Relaxed structures: Rh4Al

Films of Rh4Al with (110) faces were cut to different thicknesses. Each has the bulk's composition, and bare surfaces. Indices refer to the conventional cell of the ordered crystal (I4/m). On the cubic axes of the simpler crystal in which Al and Rh aren't told apart, (110) is of the type {210}. The in-plane lattice was held at the bulk's, and all atoms relaxed.

The (110) surface of Rh4Al (I4/m), 4.2 Å film, relaxed in r2SCAN:
5
Lattice="4.6414 -0.0035 0 -1.575 3.4876 0 0 0 16.4123" pbc="T T F"
Rh 2.4 3.183 6.709
Rh 1.593 0.719 7.354
Al -0.787 1.744 8.206
Rh 1.474 2.765 9.059
Rh 0.667 0.301 9.703

The (110) surface of Rh4Al (I4/m), 4.2 Å film, relaxed in PBEsol:
5
Lattice="4.6228 0 0 -1.5661 3.468 0 0 0 16.4123" pbc="T T F"
Rh 2.384 3.164 6.707
Rh 1.589 0.717 7.356
Al -0.783 1.734 8.206
Rh 1.468 2.751 9.056
Rh 0.672 0.304 9.705

The (110) surface of Rh4Al (I4/m), 8.4 Å film, relaxed in r2SCAN:
10
Lattice="4.6414 -0.0035 0 -1.575 3.4876 0 0 0 20.6255" pbc="T T F"
Rh 2.517 3.236 6.743
Rh 1.657 0.748 7.251
Al -0.722 1.774 8.251
Rh 1.491 2.773 9.017
Rh 0.795 0.359 9.948
Rh 3.059 1.381 10.678
Rh 0.788 2.455 11.608
Al 3.001 3.454 12.375
Rh 2.197 0.992 13.374
Rh -0.238 1.992 13.883

The (110) surface of Rh4Al (I4/m), 8.4 Å film, relaxed in PBEsol:
10
Lattice="4.6228 0 0 -1.5661 3.468 0 0 0 20.6255" pbc="T T F"
Rh 2.475 3.205 6.739
Rh 1.627 0.735 7.284
Al -0.72 1.763 8.237
Rh 1.493 2.762 9.032
Rh 0.784 0.354 9.941
Rh 3.055 1.38 10.685
Rh 0.781 2.44 11.593
Al 2.993 3.439 12.388
Rh 2.213 0.999 13.341
Rh -0.201 1.997 13.886

The (110) surface of Rh4Al (I4/m), 12.6 Å film, relaxed in r2SCAN:
15
Lattice="4.6414 -0.0035 0 -1.575 3.4876 0 0 0 24.8386" pbc="T T F"
Rh 2.494 3.226 6.727
Rh 1.641 0.741 7.269
Al -0.724 1.772 8.227
Rh 1.495 2.775 9.018
Rh 0.762 0.344 9.92
Rh 3.053 1.379 10.685
Rh 0.773 2.448 11.572
Al 0 0 12.419
Rh 2.294 1.036 13.267
Rh 0.014 2.106 14.154
Rh 2.304 3.14 14.919
Rh 1.571 0.71 15.82
Al 3.791 1.712 16.612
Rh 1.426 2.743 17.569
Rh 0.572 0.258 18.112

The (110) surface of Rh4Al (I4/m), 12.6 Å film, relaxed in PBEsol:
15
Lattice="4.6228 0 0 -1.5661 3.468 0 0 0 24.8386" pbc="T T F"
Rh 2.459 3.198 6.736
Rh 1.619 0.731 7.303
Al -0.723 1.761 8.224
Rh 1.491 2.761 9.04
Rh 0.758 0.342 9.923
Rh 3.047 1.376 10.693
Rh 0.769 2.435 11.577
Al 0 0 12.419
Rh 2.288 1.033 13.262
Rh 0.01 2.092 14.145
Rh 2.298 3.126 14.915
Rh 1.566 0.707 15.799
Al 3.779 1.707 16.614
Rh 1.438 2.737 17.536
Rh 0.598 0.27 18.103

The (110) surface of Rh4Al (I4/m), 16.9 Å film, relaxed in r2SCAN:
20
Lattice="4.6414 -0.0035 0 -1.575 3.4876 0 0 0 29.0518" pbc="T T F"
Rh 2.49 3.224 6.719
Rh 1.636 0.739 7.264
Al -0.726 1.772 8.218
Rh 1.495 2.774 9.013
Rh 0.76 0.343 9.907
Rh 3.05 1.377 10.682
Rh 0.768 2.446 11.57
Al 3.062 3.482 12.402
Rh 2.293 1.035 13.257
Rh -0.018 2.091 14.128
Rh 2.297 3.137 14.924
Rh 1.561 0.705 15.795
Al -0.783 1.746 16.65
Rh 1.511 2.782 17.482
Rh 0.804 0.363 18.37
Rh 3.094 1.397 19.144
Rh 0.784 2.454 20.039
Al 3.005 3.456 20.834
Rh 2.218 1.002 21.787
Rh -0.211 2.004 22.332

The (110) surface of Rh4Al (I4/m), 16.9 Å film, relaxed in PBEsol:
20
Lattice="4.6228 0 0 -1.5661 3.468 0 0 0 29.0518" pbc="T T F"
Rh 2.456 3.197 6.737
Rh 1.615 0.729 7.305
Al -0.724 1.761 8.224
Rh 1.491 2.761 9.041
Rh 0.756 0.342 9.921
Rh 3.044 1.375 10.698
Rh 0.766 2.434 11.581
Al 3.053 3.466 12.412
Rh 2.285 1.032 13.262
Rh -0.015 2.081 14.129
Rh 2.289 3.121 14.923
Rh 1.555 0.702 15.79
Al -0.78 1.736 16.64
Rh 1.507 2.768 17.471
Rh 0.795 0.359 18.354
Rh 3.083 1.392 19.131
Rh 0.783 2.441 20.011
Al 2.997 3.441 20.828
Rh 2.224 1.004 21.747
Rh -0.183 2.005 22.315
